Relaxed structures from a DFT study of interstitial Na in BN (F-43m)

They can include metastable forms, forms that only their symmetry keeps from distorting, and reference structures, such as a clean host or a free molecule. Many lattices were held, and may come from another functional.

A supercell with the defect (32 B, 32 N and 1 Na atoms, charge +1), relaxed in r2SCAN:
65
Lattice="0 7.2267 0 -7.2267 0 0 0 0 7.2267" pbc="T T T"
B -1.833 1.817 0.011
B -0.01 3.64 0.011
B -5.409 5.393 0.011
B -3.587 7.216 0.011
B -5.295 1.931 0.125
B -0.124 7.102 0.125
N -2.71 0.903 0.919
N -0.903 2.71 0.903
N -6.323 4.517 0.919
N -2.71 4.517 0.906
N -4.517 6.323 0.903
N -6.323 0.903 1.003
N -4.47 2.757 0.95
N -0.95 6.276 0.95
B -1.829 0.002 1.829
B -3.591 1.805 1.829
B -0.01 1.817 1.833
B -5.422 3.636 1.829
B -1.806 3.612 1.806
B -7.225 5.397 1.829
B -3.614 5.421 1.806
B -5.409 7.216 1.833
N -4.501 0.903 2.71
N -0.919 0.903 2.71
N -6.323 2.726 2.71
N -2.71 2.712 2.71
N -4.514 4.517 2.71
N -0.906 4.517 2.71
N -6.323 6.307 2.71
N -2.71 6.321 2.71
B -3.591 0.002 3.591
B -5.41 1.817 3.587
B -1.829 1.805 3.591
B -7.225 3.636 3.591
B -3.614 3.612 3.614
B -5.422 5.397 3.591
B -1.806 5.421 3.614
B -0.01 7.216 3.587
N -6.323 0.903 4.416
N -2.71 0.903 4.501
N -4.517 2.71 4.517
N -0.95 2.757 4.47
N -6.323 4.517 4.501
N -2.71 4.517 4.515
N -4.47 6.276 4.47
N -0.903 6.323 4.517
B -0.125 1.932 5.295
B -5.295 7.102 5.296
B -3.587 1.817 5.41
B -5.41 3.64 5.41
B -1.829 3.636 5.422
B -3.591 5.397 5.422
B -0.01 5.394 5.41
B -1.833 7.216 5.41
Na -6.324 0.904 6.323
N -4.417 0.903 6.323
N -1.004 0.903 6.323
N -2.71 2.726 6.324
N -6.323 2.81 6.323
N -4.501 4.517 6.324
N -0.919 4.517 6.323
N -6.323 6.223 6.324
N -2.71 6.307 6.324
B -3.591 3.636 7.225
B -1.829 5.397 7.225

A supercell with the defect (108 B, 108 N and 1 Na atoms, charge +1), relaxed in r2SCAN:
217
Lattice="0 10.84 0 -10.84 0 0 0 0 10.84" pbc="T T T"
B -5.411 1.812 0.004
B -1.845 1.819 0.012
B -3.62 3.623 0.003
B -0.012 3.652 0.012
B -9.029 5.429 0.004
B -5.413 5.427 0.001
B -1.816 5.427 0.003
B -7.217 7.22 0.003
B -3.62 7.22 0.001
B -0.005 7.218 0.004
B -9.021 8.996 0.012
B -5.413 9.024 0.003
B -7.189 10.828 0.012
B -3.622 10.836 0.004
B -8.904 1.936 0.128
B -0.129 10.711 0.129
N -6.309 0.904 0.916
N -2.725 0.902 0.916
N -4.516 2.714 0.907
N -0.905 2.712 0.905
N -9.936 4.531 0.916
N -6.311 4.529 0.907
N -2.713 4.52 0.905
N -8.126 6.324 0.907
N -4.517 6.323 0.906
N -0.907 6.323 0.907
N -9.938 8.115 0.916
N -6.321 8.127 0.905
N -2.723 8.118 0.907
N -8.128 9.935 0.905
N -4.518 9.933 0.907
N -9.937 0.903 1.009
N -8.077 2.763 0.956
N -0.957 9.884 0.956
B -1.841 0.001 1.841
B -7.192 1.806 1.841
B -3.62 1.81 1.816
B -0.012 1.819 1.844
B -9.034 3.648 1.841
B -5.412 3.619 1.812
B -1.811 3.618 1.811
B -7.221 5.428 1.812
B -3.614 5.422 1.81
B -0.003 5.427 1.816
B -9.03 7.22 1.816
B -5.419 7.226 1.81
B -1.812 7.219 1.812
B -10.839 8.999 1.841
B -7.222 9.029 1.811
B -3.621 9.028 1.812
B -9.021 10.828 1.844
B -5.413 10.837 1.816
N -8.117 0.904 2.724
N -4.517 0.903 2.717
N -0.917 0.902 2.725
N -9.936 2.723 2.724
N -6.311 2.714 2.722
N -2.713 2.712 2.713
N -8.126 4.529 2.722
N -4.515 4.519 2.712
N -0.906 4.52 2.713
N -9.937 6.323 2.717
N -6.321 6.325 2.712
N -2.713 6.322 2.712
N -8.128 8.127 2.713
N -4.518 8.128 2.712
N -0.908 8.118 2.722
N -9.938 9.924 2.725
N -6.321 9.935 2.713
N -2.723 9.933 2.722
B -9.029 1.812 3.622
B -5.413 1.809 3.62
B -1.816 1.81 3.62
B -7.221 3.619 3.621
B -3.614 3.617 3.614
B -0.003 3.623 3.62
B -9.032 5.427 3.62
B -5.418 5.422 3.615
B -1.81 5.422 3.614
B -7.223 7.226 3.614
B -3.615 7.225 3.615
B -0.002 7.22 3.62
B -9.03 9.024 3.62
B -5.419 9.03 3.614
B -1.812 9.028 3.621
B -7.217 10.838 3.62
B -3.62 10.839 3.62
B -0.005 10.836 3.622
N -9.937 0.903 4.517
N -6.316 0.903 4.517
N -2.717 0.903 4.517
N -8.126 2.714 4.517
N -4.517 2.713 4.517
N -0.907 2.714 4.516
N -9.937 4.524 4.517
N -6.321 4.519 4.518
N -2.713 4.519 4.515
N -8.128 6.323 4.517
N -4.517 6.324 4.517
N -0.906 6.323 4.517
N -9.937 8.123 4.517
N -6.321 8.128 4.515
N -2.713 8.128 4.518
N -8.126 9.933 4.516
N -4.517 9.934 4.517
N -0.907 9.933 4.517
B -7.217 1.81 5.413
B -3.62 1.809 5.413
B -0.004 1.812 5.411
B -9.03 3.623 5.413
B -5.419 3.617 5.418
B -1.812 3.619 5.412
B -7.223 5.422 5.418
B -3.615 5.422 5.418
B -0.002 5.427 5.413
B -9.032 7.22 5.413
B -5.418 7.225 5.418
B -1.81 7.226 5.419
B -7.221 9.028 5.412
B -3.614 9.03 5.419
B -0.003 9.024 5.413
B -9.029 10.836 5.411
B -5.413 10.839 5.413
B -1.816 10.838 5.413
N -8.117 0.903 6.309
N -4.517 0.903 6.316
N -0.916 0.904 6.309
N -9.938 2.723 6.309
N -6.32 2.713 6.32
N -2.722 2.714 6.311
N -8.128 4.52 6.32
N -4.518 4.519 6.321
N -0.908 4.529 6.311
N -9.937 6.323 6.316
N -6.321 6.322 6.321
N -2.713 6.325 6.321
N -8.126 8.118 6.311
N -4.515 8.128 6.321
N -0.906 8.127 6.32
N -9.936 9.924 6.309
N -6.311 9.933 6.311
N -2.713 9.935 6.32
B -7.192 0.002 7.192
B -9.021 1.819 7.188
B -5.413 1.81 7.217
B -1.841 1.806 7.192
B -10.839 3.648 7.192
B -7.222 3.618 7.222
B -3.621 3.619 7.221
B -9.03 5.427 7.217
B -5.419 5.422 7.223
B -1.812 5.428 7.221
B -7.221 7.219 7.221
B -3.614 7.226 7.223
B -0.003 7.22 7.217
B -9.034 8.999 7.192
B -5.412 9.028 7.221
B -1.811 9.029 7.222
B -3.62 10.838 7.217
B -0.012 10.828 7.188
N -9.937 0.904 8.025
N -6.309 0.903 8.117
N -2.725 0.904 8.117
N -8.128 2.712 8.128
N -4.517 2.714 8.126
N -0.956 2.763 8.077
N -9.938 4.531 8.117
N -6.32 4.52 8.128
N -2.722 4.529 8.126
N -8.126 6.323 8.126
N -4.517 6.323 8.127
N -0.907 6.324 8.126
N -9.936 8.116 8.117
N -6.311 8.118 8.126
N -2.713 8.127 8.128
N -8.077 9.884 8.077
N -4.516 9.933 8.126
N -0.905 9.935 8.128
B -0.129 1.936 8.904
B -8.904 10.712 8.904
B -7.189 1.819 9.021
B -3.622 1.812 9.028
B -5.413 3.623 9.03
B -1.841 3.648 9.034
B -9.021 3.652 9.021
B -7.217 5.427 9.03
B -3.62 5.427 9.031
B -0.004 5.429 9.028
B -9.029 7.218 9.028
B -5.413 7.22 9.031
B -1.816 7.22 9.03
B -7.192 8.999 9.034
B -3.62 9.024 9.03
B -0.012 8.996 9.021
B -5.411 10.836 9.028
B -1.845 10.828 9.021
Na -9.937 0.903 9.937
N -8.025 0.904 9.936
N -4.517 0.903 9.937
N -1.009 0.903 9.937
N -6.309 2.723 9.937
N -2.725 2.723 9.936
N -9.937 2.815 9.936
N -8.117 4.531 9.937
N -4.517 4.524 9.937
N -0.916 4.531 9.936
N -9.937 6.323 9.937
N -6.316 6.323 9.937
N -2.717 6.323 9.937
N -8.117 8.116 9.936
N -4.517 8.123 9.937
N -0.917 8.115 9.938
N -9.937 9.831 9.937
N -6.309 9.924 9.936
N -2.725 9.924 9.938
B -7.192 3.648 10.839
B -1.841 8.999 10.839

A supercell with the defect (32 B, 32 N and 1 Na atoms, charge +1), relaxed in HSE06 with r2SCAN's correction to the forces for the k-mesh:
65
Lattice="0 7.1949 0 -7.1949 0 0 0 0 7.1949" pbc="T T T"
B -1.825 1.811 0.009
B -0.01 3.626 0.009
B -5.384 5.371 0.009
B -3.57 7.185 0.009
B -5.273 1.922 0.12
B -0.121 7.074 0.121
N -2.699 0.899 0.915
N -4.45 2.746 0.947
N -0.9 2.698 0.9
N -6.296 4.497 0.915
N -2.699 4.497 0.902
N -0.948 6.247 0.947
N -4.498 6.295 0.9
N -6.296 0.899 0.999
B -1.82 0.003 1.819
B -3.574 1.799 1.819
B -0.01 1.811 1.824
B -5.397 3.621 1.819
B -1.797 3.599 1.797
B -7.193 5.376 1.819
B -3.597 5.398 1.797
B -5.384 7.185 1.824
N -4.482 0.899 2.698
N -0.916 0.899 2.698
N -6.296 2.713 2.698
N -2.699 2.7 2.698
N -4.495 4.497 2.698
N -0.903 4.497 2.698
N -6.296 6.28 2.698
N -2.699 6.293 2.698
B -3.574 0.003 3.574
B -5.384 1.811 3.569
B -1.82 1.799 3.574
B -7.193 3.621 3.574
B -3.597 3.599 3.596
B -5.397 5.376 3.574
B -1.797 5.398 3.596
B -0.01 7.185 3.569
N -6.296 0.899 4.397
N -0.948 2.746 4.449
N -4.45 6.247 4.449
N -2.699 0.899 4.481
N -4.498 2.698 4.497
N -6.296 4.497 4.481
N -2.699 4.497 4.495
N -0.9 6.295 4.497
B -0.121 1.923 5.272
B -5.273 7.074 5.272
B -3.569 1.811 5.383
B -5.384 3.626 5.383
B -1.82 3.621 5.396
B -3.574 5.376 5.396
B -0.01 5.371 5.383
B -1.825 7.185 5.383
Na -6.296 0.9 6.294
N -4.398 0.899 6.296
N -1 0.899 6.296
N -2.699 2.713 6.296
N -6.296 2.797 6.296
N -4.482 4.497 6.296
N -0.916 4.497 6.296
N -6.296 6.196 6.296
N -2.699 6.28 6.296
B -3.574 3.621 7.192
B -1.82 5.376 7.192

A supercell with the defect (32 B, 32 N and 1 Na atoms, charge +1), relaxed in PBEsol with r2SCAN's correction to the forces for the k-mesh:
65
Lattice="0 7.2134 0 -7.2134 0 0 0 0 7.2134" pbc="T T T"
B -1.829 1.816 0.01
B -0.01 3.636 0.01
B -5.398 5.385 0.01
B -3.579 7.204 0.01
B -5.285 1.929 0.121
B -0.123 7.091 0.122
N -2.706 0.901 0.918
N -0.903 2.705 0.902
N -6.313 4.508 0.918
N -2.706 4.508 0.905
N -4.509 6.311 0.902
N -6.313 0.901 1.003
N -4.46 2.754 0.951
N -0.952 6.262 0.951
B -1.825 0.003 1.824
B -3.583 1.804 1.824
B -0.01 1.816 1.829
B -5.41 3.631 1.824
B -1.802 3.608 1.801
B -7.211 5.389 1.824
B -3.606 5.412 1.801
B -5.398 7.204 1.829
N -4.494 0.901 2.705
N -0.918 0.901 2.705
N -6.313 2.72 2.705
N -2.706 2.707 2.705
N -4.507 4.508 2.705
N -0.905 4.508 2.705
N -6.313 6.296 2.705
N -2.706 6.309 2.705
B -3.583 0.003 3.583
B -5.397 1.817 3.578
B -1.825 1.804 3.583
B -7.211 3.631 3.583
B -3.606 3.608 3.605
B -5.41 5.39 3.583
B -1.802 5.412 3.605
B -0.01 7.204 3.578
N -6.313 0.901 4.408
N -2.706 0.901 4.493
N -4.509 2.705 4.509
N -0.952 2.754 4.459
N -6.313 4.508 4.493
N -2.706 4.508 4.506
N -4.46 6.262 4.459
N -0.903 6.311 4.509
B -0.122 1.929 5.285
B -5.285 7.092 5.285
B -3.578 1.817 5.397
B -5.397 3.636 5.397
B -1.825 3.631 5.41
B -3.583 5.389 5.41
B -0.01 5.385 5.397
B -1.829 7.204 5.397
Na -6.312 0.902 6.311
N -4.408 0.901 6.312
N -1.004 0.901 6.312
N -2.706 2.72 6.312
N -6.313 2.806 6.312
N -4.494 4.508 6.312
N -0.918 4.508 6.312
N -6.313 6.21 6.312
N -2.706 6.296 6.312
B -3.583 3.631 7.21
B -1.825 5.389 7.21
